Relaxed structures: Cd3ZnSe4

Shear strain was applied to Cd3ZnSe4 between [11-20] and [1-100]. The strain is the decrease of the right angle between them, in hundredths of a radian. Only the atoms relaxed in the strained cells.

Cd3ZnSe4 (P3m1), +1.5% shear strain between [11-20] and [1-100], relaxed in PBE (VASP):
8
Lattice="2.1764 3.7374 0 2.1206 -3.7052 0 0 0 -14.1389" pbc="T T T"
Cd 2.16 1.256 -14.009
Se 2.145 1.257 -11.323
Zn 4.291 0.033 -10.609
Se 0.017 -0.001 -8.121
Cd 2.158 1.256 -7.161
Se 2.139 1.257 -4.484
Cd 4.295 0.033 -3.518
Se 0.019 -0.001 -0.841

Cd3ZnSe4 (P3m1), +3% shear strain between [11-20] and [1-100], relaxed in PBE (VASP):
8
Lattice="2.2043 3.7535 0 2.0927 -3.6891 0 0 0 -14.1389" pbc="T T T"
Cd 2.174 1.272 -14.009
Se 2.139 1.274 -11.324
Zn 4.282 0.065 -10.608
Se 0.036 -0.002 -8.121
Cd 2.17 1.271 -7.161
Se 2.13 1.275 -4.484
Cd 4.292 0.066 -3.518
Se 0.039 -0.001 -0.841

Cd3ZnSe4 (P3m1), +4.5% shear strain between [11-20] and [1-100], relaxed in PBE (VASP):
8
Lattice="2.2322 3.7696 0 2.0648 -3.6729 0 0 0 -14.1389" pbc="T T T"
Cd 2.189 1.287 -14.009
Se 2.13 1.291 -11.324
Zn 4.269 0.096 -10.607
Se 0.056 -0.003 -8.122
Cd 2.183 1.287 -7.161
Se 2.122 1.293 -4.484
Cd 4.291 0.1 -3.518
Se 0.06 -0.002 -0.842
